RuNi2Cu (R-3m)

RuNi2Cu was modelled from RuPt2Cu (R-3m; itself made from Pt by substitution) by replacing Pt by Ni.

Structure relaxed by PBEsol in the program VASP. Relaxed separately: the machine-learned potential MACE-MPA-0.

Computing times, on virtual CPUs of a shared server
Method | k-points | One run
PBEsol (VASP) | 14×14×14 | 3.9 min on 1 CPU
r2SCAN (VASP) | 14×14×14 | 8.5 min on 2 CPUs
MACE-MPA-0 | n/a | under 1 s on 1 CPU
One run is the wall time to compute the 4-atom cell from scratch, at fixed geometry with those k-points, plus any analysis of its bands, orbitals and charges, which differs between methods.

The properties listed below are for a state with no moment on Ni. The plasma energy is the unscreened one, from the bands' slopes on the Fermi surface, which was sampled on a fine grid of its own, and not on the k-mesh. It is not the plasmon's energy, which is shifted by transitions between bands. Among metals that have been measured, Drude fits to optical data mostly come within 10% of such values for simple and noble metals. They are up to about 40% lower for transition metals and their compounds, and lower still for strongly correlated ones. The mean over directions is a root mean square. The product ρλ of resistivity and mean free path follows from the Fermi surface alone, which was sampled on a fine grid of its own, and not on the k-mesh. It assumes one mean free path λ for all electrons, and gives neither ρ nor λ by itself. The smaller it is, the less resistivity a thin film's or wire's surfaces add. As a guide to real films it is rough: among metals that have been measured, fits to resistivity against thickness match it for some, and are larger for most, at times tenfold. The mean over directions is a harmonic one, and can be far from the value in any one direction: here the values in the basal plane and along c differ by a factor of up to 2.3.

The crystal is trigonal (R-3m). Its primitive cell in fractional coordinates:
a, b, c = 2.558, 2.558, 8.266 Å; α, β, γ = 90°, 98.9°, 120°
Cu 0 0.5 0.5
Ru 0 0 0
Ni 0.4983 0.2492 0.7475
Ni 0.5017 0.7508 0.2525

At 0 K, MACE-MPA-0 finds no imaginary vibration in a supercell of 64 atoms. In PBEsol it is unstable against its elements.

Formation energy (eV/atom): PBEsol gives 0.100, MACE-MPA-0 gives 0.109
Volume per atom (Å³): PBEsol gives 11.52, MACE-MPA-0 gives 12.11
Drude plasma energy (mean over directions), in eV: PBEsol gives 6.07
Resistivity times mean free path, ρλ (mean over directions), in 10⁻¹⁶ Ω m²: PBEsol gives 6.42

It has no band gap in PBEsol, and the states at the Fermi level are mainly Ni d and Ru d.